Relaxed structures: Hf2CuGe2

Films of Hf2CuGe2 were cut with (001) or (100) faces. Each has the bulk's composition, and bare surfaces. Indices refer to the conventional cell of the ordered crystal (C2/m). The in-plane lattice was held at the bulk's, and all atoms relaxed.

Hf2CuGe2 (C2/m), relaxed in r2SCAN+SOC:
{"group": "C2/m", "cell": {"a": 10.083, "b": 3.844, "c": 9.656, "beta": 116.97}, "sites": [["Cu", "4i", 0.2049, 0.5, 0.8362], ["Ge", "4i", 0.0333, 0.5, 0.3886], ["Ge", "4i", 0.1464, 0.5, 0.0634], ["Hf", "4i", 0.0113, 0, 0.1765], ["Hf", "4i", 0.1929, 0, 0.6081]]}

The (001) surface of Hf2CuGe2 (C2/m), 8.6 Å film, relaxed in r2SCAN:
10
Lattice="5.3988 0.0022 0 -1.3706 3.5924 0 0 0 19.7171" pbc="T T F"
Ge 2.098 0.8 6.379
Hf 3.29 3.313 6.632
Hf 0.567 2.274 8.211
Cu 3.219 1.228 8.542
Ge 3.59 3.427 9.33
Ge 1.696 0.647 10.387
Cu 2.067 2.846 11.175
Hf -0.68 1.798 11.506
Hf 1.996 0.762 13.085
Ge 3.188 3.274 13.338

The (001) surface of Hf2CuGe2 (C2/m), 8.6 Å film, relaxed in PBEsol:
10
Lattice="5.3619 0 0 -1.3627 3.5717 0 0 0 19.7171" pbc="T T F"
Ge 2.052 0.783 6.379
Hf 3.266 3.292 6.642
Hf 0.554 2.257 8.231
Cu 3.19 1.217 8.514
Ge 3.547 3.399 9.337
Ge 1.701 0.649 10.38
Cu 2.058 2.831 11.203
Hf -0.668 1.791 11.486
Hf 1.981 0.756 13.075
Ge 3.196 3.265 13.338

The (001) surface of Hf2CuGe2 (C2/m), 8.6 Å film, relaxed in r2SCAN+SOC:
10
Lattice="5.3955 0.0012 0 -1.3704 3.5919 0 0 0 19.7171" pbc="T T F"
Ge 2.09 0.797 6.378
Hf 3.283 3.31 6.633
Hf 0.565 2.273 8.214
Cu 3.215 1.227 8.54
Ge 3.586 3.425 9.33
Ge 1.696 0.647 10.387
Cu 2.067 2.846 11.177
Hf -0.679 1.798 11.503
Hf 1.999 0.763 13.084
Ge 3.192 3.275 13.339

The (100) surface of Hf2CuGe2 (C2/m), 8.9 Å film, relaxed in r2SCAN:
20
Lattice="9.6622 0 0 0 3.845 0 0 0 21.1281" pbc="T T F"
Cu 9.523 0 6.5
Hf 7.564 1.923 6.797
Ge 2.245 0 7.051
Ge 5.906 0 7.81
Hf 3.904 1.923 8.261
Hf 0.631 1.923 8.39
Ge 8.38 0 8.716
Ge 2.326 0 9.644
Hf 6.927 1.923 9.973
Cu 4.818 0 10.102
Cu 2.012 1.923 11.026
Hf 9.565 0 11.155
Ge 4.503 1.923 11.484
Ge 8.111 1.923 12.412
Hf 6.198 0 12.739
Hf 2.926 0 12.867
Ge 0.923 1.923 13.319
Ge 4.585 1.923 14.077
Hf 8.927 0 14.331
Cu 6.969 1.923 14.628

The (100) surface of Hf2CuGe2 (C2/m), 8.9 Å film, relaxed in PBEsol:
20
Lattice="9.6085 0 0 0 3.8228 0 0 0 21.1281" pbc="T T F"
Cu 9.483 0 6.525
Hf 7.53 1.911 6.82
Ge 2.248 0 7.062
Ge 5.873 0 7.818
Hf 3.896 1.911 8.273
Hf 0.63 1.911 8.408
Ge 8.337 0 8.729
Ge 2.321 0 9.652
Hf 6.887 1.911 9.973
Cu 4.799 0 10.105
Cu 1.992 1.911 11.023
Hf 9.513 0 11.155
Ge 4.47 1.911 11.476
Ge 8.063 1.911 12.399
Hf 6.162 0 12.72
Hf 2.896 0 12.855
Ge 0.918 1.911 13.31
Ge 4.543 1.911 14.066
Hf 8.87 0 14.308
Cu 6.917 1.911 14.603

The (100) surface of Hf2CuGe2 (C2/m), 8.9 Å film, relaxed in r2SCAN+SOC:
20
Lattice="9.6557 0 0 0 3.8444 0 0 0 21.1281" pbc="T T F"
Cu 9.515 0 6.504
Hf 7.556 1.922 6.802
Ge 2.244 0 7.053
Ge 5.9 0 7.809
Hf 3.902 1.922 8.261
Hf 0.631 1.922 8.391
Ge 8.375 0 8.719
Ge 2.325 0 9.644
Hf 6.921 1.922 9.973
Cu 4.815 0 10.103
Cu 2.009 1.922 11.025
Hf 9.559 0 11.155
Ge 4.5 1.922 11.484
Ge 8.106 1.922 12.409
Hf 6.193 0 12.737
Hf 2.922 0 12.867
Ge 0.925 1.922 13.319
Ge 4.581 1.922 14.076
Hf 8.924 0 14.326
Cu 6.965 1.922 14.624
